Relaxed structures from a DFT study of Pb on C's site in SiC (F-43m); neutral

They can include metastable forms, forms that only their symmetry keeps from distorting, and reference structures, such as a clean host or a free molecule. Many lattices were held, and may come from another functional.

A supercell with the defect (31 C, 1 Pb and 32 Si atoms), relaxed in r2SCAN:
64
Lattice="0 8.7081 0 -8.7081 0 0 0 0 8.7081" pbc="T T T"
Si -4.317 4.392 0
Si -2.213 6.496 0
Pb -7.619 1.09 1.089
C -3.265 1.09 1.089
C -5.367 3.342 1.091
C -1.163 3.342 1.087
C -7.619 5.444 1.089
C -3.265 5.444 1.089
C -5.367 7.546 1.087
C -1.163 7.546 1.092
Si -4.342 2.183 2.183
Si -6.526 4.367 2.183
Si -2.213 4.392 2.179
Si -4.317 6.496 2.179
Si -0.004 6.521 2.183
Si -2.188 8.705 2.183
Si -0.237 2.415 2.415
Si -6.294 8.472 2.415
C -5.367 1.092 3.342
C -1.163 1.088 3.342
C -7.617 3.342 3.342
C -3.267 3.275 3.274
C -5.434 5.442 3.274
C -1.096 5.446 3.274
C -7.621 7.546 3.342
C -3.263 7.613 3.274
Si -4.317 0 4.391
Si -6.526 2.183 4.366
Si -2.213 2.179 4.391
Si -4.352 4.357 4.357
Si -0.001 4.392 4.391
Si -6.53 6.496 4.391
Si -2.178 6.531 4.357
Si -0.004 8.705 4.366
C -7.619 1.09 5.443
C -3.265 1.09 5.444
C -5.434 3.275 5.442
C -1.096 3.275 5.445
C -7.619 5.444 5.444
C -3.265 5.444 5.444
C -5.434 7.613 5.445
C -1.096 7.613 5.442
Si -2.213 0 6.496
Si -4.317 2.179 6.496
Si -0.004 2.183 6.521
Si -6.53 4.392 6.496
Si -2.178 4.357 6.53
Si -4.352 6.531 6.53
Si -0.001 6.496 6.496
Si -6.526 8.705 6.521
C -5.367 1.088 7.545
C -1.163 1.092 7.545
C -7.621 3.342 7.545
C -7.617 7.546 7.545
C -3.263 3.275 7.613
C -5.434 5.446 7.613
C -1.096 5.442 7.613
C -3.267 7.613 7.613
Si -6.294 2.415 8.472
Si -0.237 8.472 8.472
Si -2.188 2.183 8.704
Si -0.004 4.367 8.704
Si -6.526 6.521 8.704
Si -4.342 8.705 8.704

A supercell with the defect (107 C, 1 Pb and 108 Si atoms), relaxed in r2SCAN:
216
Lattice="0 13.0622 0 -13.0622 0 0 0 0 13.0622" pbc="T T T"
Pb -11.974 1.09 1.088
C -7.617 1.089 1.089
C -3.27 1.089 1.089
C -5.443 3.27 1.089
C -9.711 3.352 1.09
C -1.177 3.353 1.089
C -11.975 5.447 1.089
C -7.587 5.477 1.091
C -3.3 5.477 1.087
C -9.794 7.62 1.089
C -5.443 7.62 1.089
C -1.093 7.62 1.089
C -11.974 9.793 1.089
C -7.586 9.763 1.087
C -3.3 9.763 1.091
C -9.71 11.887 1.089
C -1.175 11.888 1.09
C -5.443 11.97 1.089
Si -8.69 2.183 2.183
Si -4.358 2.182 2.182
Si -10.881 4.373 2.183
Si -6.525 4.364 2.181
Si -2.233 4.41 2.181
Si -8.699 6.539 2.181
Si -4.369 6.546 2.181
Si -0.005 6.535 2.182
Si -10.882 8.705 2.182
Si -6.517 8.694 2.181
Si -2.187 8.702 2.181
Si -8.653 10.83 2.181
Si -4.361 10.876 2.181
Si -0.005 10.867 2.182
Si -6.528 13.059 2.182
Si -2.196 13.058 2.182
Si -0.245 2.423 2.422
Si -10.64 12.819 2.422
C -5.443 1.089 3.27
C -7.611 3.273 3.273
C -3.282 3.277 3.277
C -5.444 5.45 3.273
C -9.791 5.453 3.273
C -1.1 5.458 3.277
C -11.974 7.62 3.27
C -7.613 7.619 3.273
C -3.273 7.621 3.273
C -9.786 9.782 3.277
C -5.443 9.79 3.273
C -1.096 9.788 3.273
C -7.605 11.963 3.277
C -3.275 11.967 3.273
C -9.71 1.089 3.354
C -1.175 1.089 3.352
C -11.974 3.353 3.354
C -11.975 11.888 3.352
Si -10.88 2.183 4.373
Si -6.524 2.181 4.364
Si -2.233 2.182 4.409
Si -8.705 4.359 4.359
Si -4.364 4.364 4.364
Si -0.004 4.41 4.41
Si -10.882 6.539 4.364
Si -6.531 6.533 4.36
Si -2.187 6.541 4.364
Si -8.699 8.7 4.364
Si -4.355 8.708 4.36
Si -0.004 8.702 4.364
Si -10.882 10.831 4.41
Si -6.522 10.876 4.364
Si -2.181 10.882 4.358
Si -8.653 13.059 4.41
Si -4.361 13.06 4.364
Si -0.005 13.058 4.373
C -11.974 1.089 5.447
C -7.617 5.446 5.446
C -3.271 5.448 5.448
C -5.443 7.62 5.447
C -7.615 9.792 5.448
C -3.269 9.794 5.446
C -7.586 1.091 5.477
C -3.3 1.087 5.477
C -9.79 3.273 5.453
C -5.444 3.272 5.45
C -1.1 3.277 5.459
C -11.972 5.477 5.477
C -9.791 7.619 5.45
C -1.096 7.621 5.45
C -11.976 9.763 5.477
C -9.786 11.963 5.459
C -5.443 11.968 5.45
C -1.096 11.967 5.452
Si -8.699 2.181 6.539
Si -4.369 2.181 6.546
Si -0.005 2.182 6.535
Si -10.882 4.364 6.539
Si -6.531 4.36 6.533
Si -2.187 4.364 6.541
Si -8.703 6.533 6.533
Si -4.357 6.534 6.534
Si -0.004 6.546 6.546
Si -10.882 8.694 6.546
Si -6.529 8.706 6.534
Si -2.183 8.708 6.532
Si -8.699 10.876 6.541
Si -4.355 10.88 6.532
Si -0.004 10.876 6.538
Si -10.882 13.059 6.535
Si -6.517 13.06 6.546
Si -2.187 13.06 6.538
C -9.794 1.089 7.62
C -5.443 1.089 7.62
C -1.093 1.089 7.62
C -11.974 3.27 7.62
C -7.614 3.272 7.62
C -3.273 3.272 7.621
C -9.791 5.45 7.62
C -5.443 5.446 7.62
C -1.096 5.45 7.621
C -11.975 7.62 7.62
C -7.617 7.62 7.62
C -3.27 7.62 7.62
C -9.791 9.79 7.621
C -5.443 9.794 7.62
C -1.096 9.79 7.619
C -11.974 11.97 7.62
C -7.613 11.968 7.621
C -3.273 11.968 7.619
Si -10.882 2.182 8.705
Si -6.517 2.181 8.694
Si -2.187 2.181 8.701
Si -8.699 4.364 8.7
Si -4.356 4.36 8.708
Si -0.004 4.364 8.702
Si -10.883 6.546 8.694
Si -6.529 6.534 8.706
Si -2.183 6.533 8.708
Si -8.703 8.708 8.708
Si -4.357 8.706 8.706
Si -0.004 8.694 8.694
Si -10.882 10.876 8.701
Si -6.531 10.88 8.708
Si -2.187 10.876 8.699
Si -8.699 13.059 8.702
Si -4.369 13.06 8.694
Si -0.005 13.059 8.705
C -11.975 1.089 9.794
C -7.587 1.087 9.764
C -3.3 1.091 9.763
C -9.786 3.277 9.782
C -5.443 3.272 9.79
C -1.096 3.273 9.788
C -7.615 5.448 9.792
C -3.269 5.446 9.794
C -11.977 5.477 9.764
C -9.791 7.62 9.79
C -5.443 7.62 9.794
C -1.096 7.619 9.79
C -11.972 9.763 9.763
C -7.617 9.794 9.794
C -3.271 9.792 9.792
C -9.791 11.967 9.788
C -5.444 11.968 9.79
C -1.1 11.963 9.782
Si -8.653 2.181 10.83
Si -10.882 4.41 10.83
Si -0.004 10.83 10.83
Si -2.233 13.059 10.83
Si -4.362 2.181 10.876
Si -0.006 2.183 10.867
Si -6.523 4.364 10.876
Si -2.182 4.359 10.882
Si -8.699 6.54 10.876
Si -4.356 6.533 10.88
Si -0.004 6.539 10.876
Si -10.882 8.701 10.876
Si -6.531 8.708 10.88
Si -2.187 8.7 10.876
Si -8.705 10.882 10.882
Si -4.364 10.876 10.876
Si -10.881 13.057 10.867
Si -6.525 13.059 10.876
C -9.711 1.088 11.888
C -1.177 1.089 11.887
C -11.975 3.352 11.888
C -11.974 11.887 11.887
C -5.443 1.089 11.971
C -7.605 3.277 11.963
C -3.276 3.273 11.967
C -5.443 5.45 11.968
C -9.786 5.458 11.963
C -1.096 5.453 11.967
C -11.974 7.62 11.971
C -7.614 7.62 11.968
C -3.273 7.619 11.968
C -9.79 9.787 11.967
C -5.444 9.79 11.968
C -1.1 9.782 11.963
C -7.611 11.967 11.967
C -3.282 11.963 11.963
Si -10.64 2.424 12.817
Si -0.245 12.819 12.817
Si -6.528 2.182 13.059
Si -2.196 2.183 13.057
Si -8.653 4.41 13.059
Si -4.362 4.364 13.059
Si -0.006 4.373 13.058
Si -10.882 6.535 13.059
Si -6.517 6.546 13.06
Si -2.187 6.539 13.059
Si -8.699 8.701 13.059
Si -4.369 8.694 13.059
Si -0.005 8.705 13.058
Si -2.233 10.831 13.059
Si -10.88 10.867 13.057
Si -6.524 10.876 13.059
Si -8.69 13.057 13.058
Si -4.358 13.059 13.058

A supercell with the defect (31 C, 1 Pb and 32 Si atoms), relaxed in HSE06 with r2SCAN's correction to the forces for the k-mesh:
64
Lattice="0 8.6873 0 -8.6873 0 0 0 0 8.6873" pbc="T T T"
Si -4.308 4.383 -0.001
Si -2.21 6.481 -0.001
Pb -7.604 1.087 1.089
C -3.261 1.087 1.089
C -5.357 3.334 1.091
C -1.164 3.334 1.086
C -7.604 5.431 1.089
C -3.261 5.431 1.089
C -5.357 7.527 1.086
C -1.164 7.527 1.091
Si -4.335 2.179 2.177
Si -6.513 4.357 2.177
Si -2.21 4.383 2.174
Si -4.308 6.481 2.174
Si -0.005 6.508 2.177
Si -2.183 8.686 2.177
Si -0.24 2.414 2.411
Si -6.278 8.451 2.411
C -5.357 1.089 3.336
C -1.164 1.084 3.336
C -7.602 3.334 3.336
C -3.262 3.266 3.268
C -5.425 5.429 3.268
C -1.096 5.432 3.268
C -7.607 7.527 3.336
C -3.259 7.595 3.268
Si -4.343 4.348 4.346
Si -2.175 6.517 4.346
Si -4.308 0.001 4.381
Si -6.513 2.179 4.355
Si -2.21 2.176 4.381
Si -0.003 4.383 4.381
Si -6.515 6.481 4.381
Si -0.005 8.686 4.355
C -7.604 1.087 5.432
C -3.261 1.087 5.432
C -5.425 3.266 5.431
C -1.096 3.266 5.434
C -7.604 5.431 5.432
C -3.261 5.43 5.432
C -5.425 7.595 5.434
C -1.096 7.595 5.431
Si -2.21 0.001 6.479
Si -4.308 2.176 6.48
Si -0.005 2.179 6.506
Si -2.175 4.348 6.515
Si -6.515 4.383 6.48
Si -4.343 6.516 6.515
Si -0.003 6.481 6.479
Si -6.513 8.686 6.506
C -5.357 1.084 7.529
C -1.164 1.089 7.529
C -7.607 3.334 7.529
C -7.602 7.527 7.529
C -3.259 3.266 7.597
C -5.425 5.432 7.597
C -1.096 5.429 7.597
C -3.262 7.595 7.597
Si -6.278 2.414 8.449
Si -0.24 8.452 8.449
Si -2.183 2.179 8.684
Si -0.005 4.357 8.684
Si -6.513 6.508 8.684
Si -4.334 8.686 8.684

A supercell with the defect (31 C, 1 Pb and 32 Si atoms), relaxed in PBEsol with r2SCAN's correction to the forces for the k-mesh:
64
Lattice="0 8.7165 0 -8.7165 0 0 0 0 8.7165" pbc="T T T"
Pb -7.629 1.092 1.091
C -3.272 1.09 1.093
C -5.377 3.344 1.098
C -1.168 3.345 1.087
C -7.63 5.449 1.093
C -3.272 5.448 1.091
C -5.375 7.552 1.087
C -1.167 7.554 1.098
Si -4.35 2.186 2.185
Si -6.535 4.371 2.185
Si -2.217 4.398 2.181
Si -4.322 6.503 2.181
Si -0.006 6.531 2.185
Si -2.19 8.715 2.185
Si -0.247 2.428 2.425
Si -6.293 8.474 2.425
C -5.375 1.096 3.347
C -1.167 1.085 3.346
C -7.625 3.345 3.347
C -3.273 3.277 3.278
C -5.444 5.447 3.278
C -1.1 5.45 3.278
C -7.636 7.554 3.346
C -3.27 7.621 3.278
Si -4.323 0.001 4.396
Si -6.534 2.186 4.369
Si -2.216 2.184 4.395
Si -4.358 4.363 4.361
Si -0.003 4.398 4.396
Si -6.537 6.504 4.395
Si -2.182 6.539 4.361
Si -0.006 8.715 4.369
C -5.444 3.276 5.45
C -1.1 7.621 5.449
C -7.63 1.09 5.451
C -3.272 1.091 5.451
C -1.1 3.277 5.452
C -7.629 5.448 5.451
C -3.272 5.449 5.45
C -5.444 7.621 5.452
Si -2.217 0.001 6.501
Si -4.323 2.184 6.502
Si -0.006 2.186 6.528
Si -6.537 4.397 6.502
Si -2.182 4.363 6.536
Si -4.358 6.538 6.536
Si -0.003 6.503 6.501
Si -6.535 8.715 6.528
C -5.377 1.085 7.555
C -1.168 1.096 7.554
C -7.636 3.344 7.555
C -3.271 3.276 7.623
C -5.444 5.449 7.623
C -1.1 5.447 7.623
C -7.625 7.552 7.554
C -3.273 7.621 7.623
Si -6.29 2.43 8.469
Si -0.247 8.474 8.471
Si -2.19 2.186 8.713
Si -4.323 4.397 8.715
Si -0.006 4.371 8.713
Si -6.534 6.53 8.713
Si -2.216 6.504 8.716
Si -4.35 8.715 8.713
